Sn6SSeTe4 (P3m1)

Sn6SSeTe4 was modelled from Ge6SSeTe4 (P3m1; itself made from GeTe by substitution) by replacing Ge by Sn.

Method
The geometry is from rVV10 (our DFT code, 420 eV cutoff) under symmetry constraints. Single-point runs followed with the hybrid HSE06 (VASP). Values from r2SCAN+rVV10 (our DFT code) follow a separate relaxation.

Computing times, on virtual CPUs of a shared AMD EPYC server
Method | k-points | One run
rVV10 (our DFT code) | 9×9×2 | 84 s on 1 CPU
r2SCAN+rVV10 (our DFT code) | 9×9×2 | 69 s on 2 CPUs
HLE17 (VASP) | 9×9×2 | not given
HISS (our DFT code) | 5×5×1 | 1.7 min on 2 CPUs
HSE06 (VASP) | 5×5×1 | not given
One run is the wall time to compute the 12-atom cell from scratch, at fixed geometry with those k-points, plus any analysis of its bands, orbitals and charges, which differs between methods.

Spin-orbit coupling is left out of the properties listed below, though the crystal holds Te. The formation energy's elemental references include the S8 molecule. The geometry comes from the rVV10 functional, which tends to make lattice constants too large, by up to about 3%.

Properties
Method | Band gap (eV) | Formation energy (eV/atom) | Volume per atom (Å³) | Highest TO phonon at Γ (cm⁻¹)
rVV10 | 0.22 | −0.373 | 31.63 | 181
HSE06 | 0.40 | n/a | n/a | n/a
r2SCAN+rVV10 | 0.15 | −0.332 | 29.65 | 192

The rVV10 gap is so narrow that the bands may be crossed or inverted. HLE17 in the program VASP disagrees on the band gap, giving 0.71 eV.

Stability
The polar vibrations of monochalcogenides of Ge, Sn or Pb are sensitive to the pseudopotential, the basis and, with a narrow gap or none, the k-mesh. Under one functional, two programs can differ on them by tens of cm⁻¹, and even on whether the cell is stable, so a difference between methods needn't come from the functional. At 0 K, rVV10 finds it unstable against strain.

Structure
The crystal is trigonal (P3m1). Its primitive cell in fractional coordinates:
a, b, c = 4.457, 4.457, 22.065 Å; α, β, γ = 90°, 90°, 120°
S 0.3333 0.6667 0.9025
Sn 0 0 0.983
Sn 0.3333 0.6667 0.159
Sn 0.6667 0.3333 0.3346
Sn 0 0 0.5102
Sn 0.3333 0.6667 0.665
Sn 0.6667 0.3333 0.8413
Se 0.6667 0.3333 0.5786
Te 0 0 0.2392
Te 0.3333 0.6667 0.4146
Te 0 0 0.7454
Te 0.6667 0.3333 0.0636